Relaxed structures: SrNb2O6

In SrNb2O6, every O atom was replaced by S or Se. Each began in the structure of SrNb2O6, and the atoms and the lattice relaxed within its symmetry.

SrNb2O6 (P-31m), unstable to distortion according to a learned potential, relaxed in BLYP (Quantum ESPRESSO):
{"group": "P-31m", "cell": {"a": 5.393, "c": 5.422}, "sites": [["Nb", "2d", "1/3", "2/3", 0.5], ["O", "6k", 0, 0.3806, 0.2958], ["Sr", "1a", 0, 0, 0]]}

SrNb2O6 (P-31m), unstable to distortion according to a learned potential, relaxed in rSCAN (GPAW):
{"group": "P-31m", "cell": {"a": 5.298, "c": 5.292}, "sites": [["Nb", "2d", "1/3", "2/3", 0.5], ["O", "6k", 0, 0.3827, 0.2935], ["Sr", "1a", 0, 0, 0]]}

SrNb2O6 (P-31m), unstable to distortion according to a learned potential, relaxed in vdW-DF-cx (SIESTA):
{"group": "P-31m", "cell": {"a": 5.311, "c": 5.291}, "sites": [["Nb", "2d", "1/3", "2/3", 0.5], ["O", "6k", 0, 0.3823, 0.2902], ["Sr", "1a", 0, 0, 0]]}

SrNb2S6 (P-31m), unstable to distortion according to a learned potential, relaxed in PBEsol (VASP):
{"group": "P-31m", "cell": {"a": 6.321, "c": 6.199}, "sites": [["Nb", "2d", "1/3", "2/3", 0.5], ["S", "6k", 0, 0.3929, 0.2653], ["Sr", "1a", 0, 0, 0]]}

SrNb2S6 (P-31m), unstable to distortion according to a learned potential, relaxed in r2SCAN (VASP):
{"group": "P-31m", "cell": {"a": 6.362, "c": 6.398}, "sites": [["Nb", "2d", "1/3", "2/3", 0.5], ["S", "6k", 0, 0.3834, 0.2758], ["Sr", "1a", 0, 0, 0]]}

SrNb2S6 (P-31m), unstable to distortion according to a learned potential, relaxed in BLYP (Quantum ESPRESSO):
{"group": "P-31m", "cell": {"a": 6.477, "c": 6.603}, "sites": [["Nb", "2d", "1/3", "2/3", 0.5], ["S", "6k", 0, 0.3777, 0.2829], ["Sr", "1a", 0, 0, 0]]}

SrNb2S6 (P-31m), unstable to distortion according to a learned potential, relaxed in vdW-DF-cx (SIESTA):
{"group": "P-31m", "cell": {"a": 6.373, "c": 6.121}, "sites": [["Nb", "2d", "1/3", "2/3", 0.5], ["S", "6k", 0, 0.3964, 0.2599], ["Sr", "1a", 0, 0, 0]]}

SrNb2Se6 (P-31m), unstable to distortion according to a learned potential, relaxed in PBEsol (VASP):
{"group": "P-31m", "cell": {"a": 6.664, "c": 6.333}, "sites": [["Nb", "2d", "1/3", "2/3", 0.5], ["Se", "6k", 0, 0.3946, 0.2571], ["Sr", "1a", 0, 0, 0]]}

SrNb2Se6 (P-31m), unstable to distortion according to a learned potential, relaxed in r2SCAN (VASP):
{"group": "P-31m", "cell": {"a": 6.681, "c": 6.638}, "sites": [["Nb", "2d", "1/3", "2/3", 0.5], ["Se", "6k", 0, 0.3803, 0.2727], ["Sr", "1a", 0, 0, 0]]}

SrNb2Se6 (P-31m), unstable to distortion according to a learned potential, relaxed in BLYP (Quantum ESPRESSO):
{"group": "P-31m", "cell": {"a": 6.812, "c": 6.88}, "sites": [["Nb", "2d", "1/3", "2/3", 0.5], ["Se", "6k", 0, 0.3749, 0.2804], ["Sr", "1a", 0, 0, 0]]}

SrNb2Se6 (P-31m), unstable to distortion according to a learned potential, relaxed in rSCAN (GPAW):
{"group": "P-31m", "cell": {"a": 6.68, "c": 6.61}, "sites": [["Nb", "2d", "1/3", "2/3", 0.5], ["Se", "6k", 0, 0.3822, 0.2714], ["Sr", "1a", 0, 0, 0]]}

SrNb2Se6 (P-31m), unstable to distortion according to a learned potential, relaxed in vdW-DF-cx (SIESTA):
{"group": "P-31m", "cell": {"a": 6.711, "c": 6.365}, "sites": [["Nb", "2d", "1/3", "2/3", 0.5], ["Se", "6k", 0, 0.3858, 0.2603], ["Sr", "1a", 0, 0, 0]]}
